Relaxed structures: SrCu2GeS4

In SrCu2GeS4, every S atom was replaced by O, Se or Te. Each began in the structure of SrCu2GeS4, and the atoms and the lattice relaxed within its symmetry.

SrCu2GeS4 (I-42m), relaxed in PBEsol (VASP):
{"group": "I-42m", "cell": {"a": 6.209, "c": 8.232}, "sites": [["Cu", "4d", 0, 0.5, 0.25], ["Ge", "2b", 0, 0, 0.5], ["S", "8i", 0.2024, 0.2024, 0.6618], ["Sr", "2a", 0, 0, 0]]}

SrCu2GeS4 (I-42m), relaxed in TM (VASP):
{"group": "I-42m", "cell": {"a": 6.329, "c": 7.879}, "sites": [["Cu", "4d", 0, 0.5, 0.25], ["Ge", "2b", 0, 0, 0.5], ["S", "8i", 0.2006, 0.2006, 0.6651], ["Sr", "2a", 0, 0, 0]]}

SrCu2GeO4 (I-42m), unstable to distortion according to a learned potential, relaxed in r2SCAN (VASP):
{"group": "I-42m", "cell": {"a": 5.449, "c": 6.774}, "sites": [["Cu", "4d", 0, 0.5, 0.25], ["Ge", "2b", 0, 0, 0.5], ["O", "8i", 0.1862, 0.1862, 0.6547], ["Sr", "2a", 0, 0, 0]]}

SrCu2GeO4 (I-42m), unstable to distortion according to a learned potential, relaxed in TM (VASP):
{"group": "I-42m", "cell": {"a": 5.477, "c": 6.671}, "sites": [["Cu", "4d", 0, 0.5, 0.25], ["Ge", "2b", 0, 0, 0.5], ["O", "8i", 0.1868, 0.1868, 0.658], ["Sr", "2a", 0, 0, 0]]}

SrCu2GeSe4 (I-42m), relaxed in r2SCAN (VASP):
{"group": "I-42m", "cell": {"a": 6.617, "c": 8.624}, "sites": [["Cu", "4d", 0, 0.5, 0.25], ["Ge", "2b", 0, 0, 0.5], ["Se", "8i", 0.2036, 0.2036, 0.6622], ["Sr", "2a", 0, 0, 0]]}

SrCu2GeSe4 (I-42m), relaxed in TM (VASP):
{"group": "I-42m", "cell": {"a": 6.669, "c": 8.154}, "sites": [["Cu", "4d", 0, 0.5, 0.25], ["Ge", "2b", 0, 0, 0.5], ["Se", "8i", 0.2035, 0.2035, 0.6688], ["Sr", "2a", 0, 0, 0]]}

SrCu2GeTe4 (I-42m), unstable to distortion according to a learned potential, relaxed in r2SCAN (VASP) (doubtful: it relaxed to a cell whose proportions differ from the given one's by over 8%):
{"group": "I-42m", "cell": {"a": 6.987, "c": 9.902}, "sites": [["Cu", "4d", 0, 0.5, 0.25], ["Ge", "2b", 0, 0, 0.5], ["Sr", "2a", 0, 0, 0], ["Te", "8i", 0.2091, 0.2091, 0.6579]]}

SrCu2GeSe4 (I-42m), held on the lattice of SrCu2GeS4, relaxed in PBEsol (VASP):
{"group": "I-42m", "cell": {"a": 6.209, "c": 8.23}, "sites": [["Cu", "4d", 0, 0.5, 0.25], ["Ge", "2b", 0, 0, 0.5], ["Se", "8i", 0.2092, 0.2092, 0.6657], ["Sr", "2a", 0, 0, 0]]}

SrCu2GeSe4 (I-42m), held on the lattice of SrCu2GeS4, relaxed in r2SCAN (VASP):
{"group": "I-42m", "cell": {"a": 6.275, "c": 8.282}, "sites": [["Cu", "4d", 0, 0.5, 0.25], ["Ge", "2b", 0, 0, 0.5], ["Se", "8i", 0.2077, 0.2077, 0.6634], ["Sr", "2a", 0, 0, 0]]}

SrCu2GeSe4 (I-42m), held on the lattice of SrCu2GeS4, relaxed in TM (VASP):
{"group": "I-42m", "cell": {"a": 6.329, "c": 7.881}, "sites": [["Cu", "4d", 0, 0.5, 0.25], ["Ge", "2b", 0, 0, 0.5], ["Se", "8i", 0.2081, 0.2081, 0.6692], ["Sr", "2a", 0, 0, 0]]}
